In3Al3P5Bi (P3m1)

In3Al3P5Bi was derived from In3Al3P5Sb (P3m1; itself made from InP by substitution) by replacing Sb by Bi.

r2SCAN: meta-GGA DFT (our DFT code), gave the structure
PBEsol: plane-wave DFT (our DFT code), relaxed for itself
PET-MAD-S 1.6: machine-learned potential, relaxed for itself

Computing times, on virtual CPUs of a shared AMD EPYC server
Method | k-points | One run
r2SCAN (our DFT code) | 8×8×2 | 66 s on 1 CPU
r2SCAN (GPAW) | 8×8×2 | not given
PBEsol (our DFT code) | 8×8×2 | 31 s on 1 CPU
MS-B86bl (VASP) | 8×8×2 | not given
r2SCAN+rVV10 (VASP) | 8×8×2 | not given
HSE03 (our DFT code) | 5×5×1 | 58 s on 1 CPU
HSE06 (VASP) | 8×8×2 | not given
PET-MAD-S 1.6 | n/a | under 1 s on 1 CPU
One run is the wall time to compute the 12-atom cell from scratch, at fixed geometry with those k-points, plus any analysis of its bands, orbitals and charges, which differs between methods. HSE06 (VASP) takes its exact exchange from every second k-point along each axis.

A machine-learned potential finds that this structure, once disturbed, distorts and gains at least 6 meV per atom. The formation energy's elemental references include orthorhombic P. The density of states is a broadened average over interpolated bands, and can be 20% or more from the value at the Fermi level itself.

The crystal is trigonal (P3m1). Its primitive cell in fractional coordinates:
a, b, c = 4.082, 4.082, 20.466 Å; α, β, γ = 90°, 90°, 120°
Al 0.3333 0.6667 0.1623
Al 0.6667 0.3333 0.3106
Al 0.3333 0.6667 0.6753
P 0 0 0.1293
P 0.3333 0.6667 0.2791
P 0 0 0.6416
P 0.3333 0.6667 0.7904
P 0.6667 0.3333 0.9594
In 0 0 0.004
In 0 0 0.5176
In 0.6667 0.3333 0.8352
Bi 0.6667 0.3333 0.4453

At 0 K, PBEsol finds almost no stiffness against one strain.

Property | Method and value
Formation energy (eV/atom) | r2SCAN gives −0.376, PBEsol gives −0.234, PET-MAD-S 1.6 gives −0.393
Volume per atom (Å³) | r2SCAN gives 24.62, PBEsol gives 24.31, PET-MAD-S 1.6 gives 24.60
Bulk modulus (GPa) | PET-MAD-S 1.6 gives 65
Density of states within 0.4 eV of E_F (states/eV per atom) | r2SCAN gives 0.13, PBEsol gives 0.16
Highest phonon at Γ (cm⁻¹) | PBEsol gives 430, PET-MAD-S 1.6 gives 447

It has no band gap in r2SCAN. It has none in HSE06 either.